Relaxed structures: HfZn2Ga2

Films of HfZn2Ga2 were cut with (001) or (110) faces. Each has the bulk's composition, and bare surfaces. Indices refer to the conventional cell of the ordered crystal (Cmcm). On the tetragonal axes of the simpler crystal in which Ga and Hf aren't told apart, (001) is of the type {110} and (110) is of the type {112}. The in-plane lattice was held at the bulk's, and all atoms relaxed.

HfZn2Ga2 (Cmcm), relaxed in PBEsol:
{"group": "Cmcm", "cell": {"a": 3.877, "b": 21.122, "c": 3.852}, "sites": [["Ga", "4c", 0, 0.2507, 0.75], ["Ga", "4c", 0, 0.3631, 0.25], ["Hf", "4c", 0, 0.145, 0.25], ["Zn", "4c", 0, 0.0411, 0.75], ["Zn", "4c", 0, 0.455, 0.75]]}

The (001) surface of HfZn2Ga2 (Cmcm), 7.7 Å film, relaxed in r2SCAN:
20
Lattice="10.8261 0.0095 0 -0.7022 3.8261 0 0 0 18.7781" pbc="T T F"
Ga 8.326 1.528 6.287
Zn 9.575 3.735 6.433
Zn 0.661 2.099 6.508
Hf 2.968 0.545 6.633
Ga 4.651 2.831 6.588
Hf 7.082 3.277 8.09
Ga 5.212 0.957 8.38
Zn 0.97 0.178 8.546
Zn 9.587 1.76 8.506
Ga 2.662 2.466 8.633
Ga 7.462 1.37 10.145
Zn 9.153 3.657 10.232
Zn 0.537 2.076 10.272
Ga 4.911 2.879 10.398
Hf 3.042 0.558 10.688
Hf 7.156 3.291 12.145
Ga 5.472 1.004 12.19
Zn 0.549 0.101 12.345
Zn 9.463 1.737 12.27
Ga 1.798 2.307 12.491

The (001) surface of HfZn2Ga2 (Cmcm), 7.7 Å film, relaxed in PBEsol:
20
Lattice="10.7375 0 0 -0.6998 3.813 0 0 0 18.7781" pbc="T T F"
Ga 8.096 1.486 6.321
Zn 0.649 2.09 6.494
Zn 9.433 3.702 6.471
Hf 2.95 0.541 6.621
Ga 4.68 2.83 6.55
Hf 7.011 3.258 8.16
Ga 5.154 0.946 8.404
Zn 0.954 0.175 8.532
Zn 9.499 1.744 8.492
Ga 2.623 2.452 8.59
Ga 7.415 1.361 10.188
Zn 9.084 3.638 10.246
Zn 0.538 2.07 10.286
Ga 4.883 2.867 10.374
Hf 3.026 0.555 10.618
Ga 5.358 0.983 12.228
Hf 7.088 3.272 12.157
Zn 0.604 0.111 12.307
Zn 9.389 1.723 12.284
Ga 1.942 2.327 12.457

The (110) surface of HfZn2Ga2 (Cmcm), 7.6 Å film, relaxed in r2SCAN:
20
Lattice="3.8704 0 0 0 10.8261 0 0 0 20.2826" pbc="T T F"
Zn 0.968 10.408 6.708
Ga 2.903 7.205 6.928
Ga 0.968 5.655 7.168
Hf 2.903 3.77 7.76
Zn 0.968 1.742 8.098
Zn 2.903 10.777 8.374
Hf 0.968 8.41 8.622
Ga 2.903 6.17 9.332
Ga 0.968 3.895 9.751
Zn 2.903 2.014 10.044
Zn 0.968 0.103 10.239
Ga 2.903 9.048 10.532
Ga 0.968 6.772 10.951
Hf 2.903 4.533 11.66
Zn 0.968 2.166 11.909
Zn 2.903 0.375 12.185
Hf 0.968 9.173 12.523
Ga 2.903 7.288 13.115
Ga 0.968 5.738 13.354
Zn 2.903 2.535 13.575

The (110) surface of HfZn2Ga2 (Cmcm), 7.6 Å film, relaxed in PBEsol:
20
Lattice="3.8521 0 0 0 10.7375 0 0 0 20.2826" pbc="T T F"
Zn 0.963 10.211 6.69
Ga 2.889 7.265 6.908
Ga 0.963 5.644 7.206
Hf 2.889 3.725 7.749
Zn 0.963 1.692 8.054
Zn 2.889 10.667 8.397
Hf 0.963 8.352 8.666
Ga 2.889 6.147 9.302
Ga 0.963 3.881 9.711
Zn 2.889 1.997 10.032
Zn 0.963 0.102 10.251
Ga 2.889 8.956 10.571
Ga 0.963 6.69 10.981
Hf 2.889 4.485 11.617
Zn 0.963 2.17 11.886
Zn 2.889 0.408 12.228
Hf 0.963 9.112 12.534
Ga 2.889 7.192 13.076
Ga 0.963 5.572 13.375
Zn 2.889 2.626 13.592
